Relaxed structures: KLu2FeO6

In KLu2FeO6, every O atom was replaced by S or Se. Each began in the structure of KLu2FeO6, and the atoms and the lattice relaxed within its symmetry.

KLu2FeO6 (R-3), spin-polarized, relaxed in r2SCAN:
{"group": "R-3", "cell": {"a": 5.828, "c": 13.937}, "sites": [["Fe", "3b", 0, 0, 0.5], ["K", "3a", 0, 0, 0], ["Lu", "6c", 0, 0, 0.2941], ["O", "18f", 0.0463, 0.772, 0.4196]]}

KLu2FeO6 (R-3), spin-polarized, relaxed in HSE06:
{"group": "R-3", "cell": {"a": 5.841, "c": 13.953}, "sites": [["Fe", "3b", 0, 0, 0.5], ["K", "3a", 0, 0, 0], ["Lu", "6c", 0, 0, 0.2938], ["O", "18f", 0.0451, 0.7732, 0.4196]]}

KLu2FeO6 (R-3), spin-polarized, relaxed in HISS:
{"group": "R-3", "cell": {"a": 5.814, "c": 13.874}, "sites": [["Fe", "3b", 0, 0, 0.5], ["K", "3a", 0, 0, 0], ["Lu", "6c", 0, 0, 0.2927], ["O", "18f", 0.0421, 0.7719, 0.4197]]}

KLu2FeS6 (R-3), spin-polarized, relaxed in PBEsol:
{"group": "R-3", "cell": {"a": 6.943, "c": 16.462}, "sites": [["Fe", "3b", 0, 0, 0.5], ["K", "3a", 0, 0, 0], ["Lu", "6c", 0, 0, 0.3131], ["S", "18f", 0.0402, 0.7484, 0.4229]]}

KLu2FeS6 (R-3), spin-polarized, relaxed in HSE06:
{"group": "R-3", "cell": {"a": 7.267, "c": 16.819}, "sites": [["Fe", "3b", 0, 0, 0.5], ["K", "3a", 0, 0, 0], ["Lu", "6c", 0, 0, 0.3091], ["S", "18f", 0.0406, 0.6163, 0.0834]]}

KLu2FeSe6 (R-3), spin-polarized, unstable to distortion according to a learned potential, relaxed in PBEsol:
{"group": "R-3", "cell": {"a": 7.24, "c": 17.196}, "sites": [["Fe", "3b", 0, 0, 0.5], ["K", "3a", 0, 0, 0], ["Lu", "6c", 0, 0, 0.3173], ["Se", "18f", 0.0352, 0.629, 0.0905]]}

KLu2FeSe6 (R-3), spin-polarized, unstable to distortion according to a learned potential, relaxed in HSE06:
{"group": "R-3", "cell": {"a": 7.596, "c": 17.56}, "sites": [["Fe", "3b", 0, 0, 0.5], ["K", "3a", 0, 0, 0], ["Lu", "6c", 0, 0, 0.312], ["Se", "18f", 0.0362, 0.6192, 0.0841]]}

KLu2FeSe6 (R-3), spin-polarized, unstable to distortion according to a learned potential, relaxed in HISS (doubtful):
{"group": "R-3", "cell": {"a": 7.793, "c": 17.043}, "sites": [["Fe", "3b", 0, 0, 0.5], ["K", "3a", 0, 0, 0], ["Lu", "6c", 0, 0, 0.3115], ["Se", "18f", 0.0306, 0.6156, 0.0795]]}
